Relaxed structures: Li2PdI6

Sheets with different numbers of (0001) layers were taken from layered Li2PdI6, stacked as in the bulk. Each sheet stands free in vacuum, and its atoms and in-plane lattice relaxed.

Li2PdI6 (P-31m), relaxed in rVV10 (our DFT code):
{"group": "P-31m", "cell": {"a": 7.048, "c": 6.766}, "sites": [["I", "6k", 0, 0.3168, 0.2408], ["Li", "2c", "1/3", "2/3", 0], ["Pd", "1a", 0, 0, 0]]}

Li2PdI6 (P-31m), relaxed in r2SCAN+D3(BJ) (our DFT code):
{"group": "P-31m", "cell": {"a": 7.018, "c": 6.849}, "sites": [["I", "6k", 0, 0.3119, 0.2328], ["Li", "2c", "1/3", "2/3", 0], ["Pd", "1a", 0, 0, 0]]}

Li2PdI6 (P-31m), relaxed in rev-vdW-DF2 (CP2K):
{"group": "P-31m", "cell": {"a": 7.092, "c": 6.868}, "sites": [["I", "6k", 0, 0.3144, 0.2362], ["Li", "2c", "1/3", "2/3", 0], ["Pd", "1a", 0, 0, 0]]}

A sheet of Li2PdI6 (P-31m), 1 layer, relaxed in HSE06+D3 (VASP):
9
Lattice="7.062 0 0 -3.531 6.1159 0 0 0 16.2589" pbc="T T F"
I 2.167 0 6.552
I -1.083 1.877 6.552
I 2.448 4.239 6.552
Pd 0 0 8.129
Li 3.531 2.039 8.129
Li 0 4.077 8.129
I 4.895 0 9.706
I 1.083 1.877 9.706
I -2.448 4.239 9.706

A sheet of Li2PdI6 (P-31m), 1 layer, relaxed in rVV10 (our DFT code):
9
Lattice="7.05 0 0 -3.525 6.1054 0 0 0 16.2589" pbc="T T F"
I 2.219 0 6.493
I -1.109 1.922 6.493
I 2.416 4.184 6.493
Pd 0 0 8.129
Li 3.525 2.035 8.129
Li 0 4.07 8.129
I 4.831 0 9.766
I 1.109 1.922 9.766
I -2.416 4.184 9.766

A sheet of Li2PdI6 (P-31m), 1 layer, relaxed in r2SCAN+D3(BJ) (our DFT code):
9
Lattice="7.0463 0 0 -3.5231 6.1023 0 0 0 16.2589" pbc="T T F"
I 2.184 0 6.532
I -1.092 1.892 6.532
I 2.431 4.211 6.532
Pd 0 0 8.129
Li 3.523 2.034 8.129
Li 0 4.068 8.129
I 4.862 0 9.727
I 1.092 1.892 9.727
I -2.431 4.211 9.727

A sheet of Li2PdI6 (P-31m), 1 layer, relaxed in rev-vdW-DF2 (CP2K):
9
Lattice="7.1005 0 0 -3.5503 6.1492 0 0 0 16.2589" pbc="T T F"
I 2.221 0 6.502
I -1.11 1.923 6.502
I 2.44 4.226 6.502
Pd 0 0 8.129
Li 3.55 2.05 8.129
Li 0 4.099 8.129
I 4.88 0 9.757
I 1.11 1.923 9.757
I -2.44 4.226 9.757

A sheet of Li2PdI6 (P-31m), 2 layers, relaxed in HSE06+D3 (VASP):
18
Lattice="7.0523 0 0 -3.5262 6.1075 0 0 0 23.0247" pbc="T T F"
I 2.163 0 6.418
I -1.082 1.873 6.418
I 2.445 4.234 6.418
Pd 0 0 7.996
Li 3.526 2.036 7.998
Li 0 4.072 7.998
I 4.88 0 9.566
I 1.086 1.881 9.566
I -2.44 4.227 9.566
I 2.172 0 13.459
I -1.086 1.881 13.459
I 2.44 4.227 13.459
Pd 0 0 15.029
Li 3.526 2.036 15.027
Li 0 4.072 15.027
I 4.889 0 16.607
I 1.082 1.873 16.607
I -2.445 4.234 16.607

A sheet of Li2PdI6 (P-31m), 2 layers, relaxed in rVV10 (our DFT code):
18
Lattice="7.0459 0 0 -3.523 6.1019 0 0 0 23.0247" pbc="T T F"
I 2.216 0 6.477
I -1.108 1.919 6.477
I 2.415 4.183 6.477
Pd 0 0 8.115
Li 3.523 2.034 8.11
Li 0 4.068 8.11
I 4.813 0 9.746
I 1.117 1.934 9.746
I -2.406 4.168 9.746
I 2.233 0 13.279
I -1.117 1.934 13.279
I 2.406 4.168 13.279
Pd 0 0 14.91
Li 3.523 2.034 14.914
Li 0 4.068 14.914
I 4.83 0 16.547
I 1.108 1.919 16.547
I -2.415 4.183 16.547

A sheet of Li2PdI6 (P-31m), 2 layers, relaxed in r2SCAN+D3(BJ) (our DFT code):
18
Lattice="7.0321 0 0 -3.516 6.0899 0 0 0 23.0247" pbc="T T F"
I 2.182 0 6.484
I -1.091 1.889 6.484
I 2.425 4.201 6.484
Pd 0 0 8.081
Li 3.516 2.03 8.087
Li 0 4.06 8.087
I 4.841 0 9.676
I 1.096 1.898 9.676
I -2.42 4.192 9.676
I 2.191 0 13.348
I -1.096 1.898 13.348
I 2.42 4.192 13.348
Pd 0 0 14.943
Li 3.516 2.03 14.938
Li 0 4.06 14.938
I 4.851 0 16.541
I 1.091 1.889 16.541
I -2.425 4.201 16.541

A sheet of Li2PdI6 (P-31m), 2 layers, relaxed in rev-vdW-DF2 (CP2K):
18
Lattice="7.0966 0 0 -3.5483 6.1458 0 0 0 23.0247" pbc="T T F"
I 2.218 0 6.444
I -1.109 1.921 6.444
I 2.439 4.225 6.444
Pd 0 0 8.073
Li 3.548 2.049 8.073
Li 0 4.097 8.073
I 4.866 0 9.695
I 1.116 1.932 9.695
I -2.433 4.214 9.695
I 2.231 0 13.33
I -1.116 1.932 13.33
I 2.433 4.214 13.33
Pd 0 0 14.951
Li 3.548 2.049 14.952
Li 0 4.097 14.952
I 4.878 0 16.58
I 1.109 1.921 16.58
I -2.439 4.225 16.58
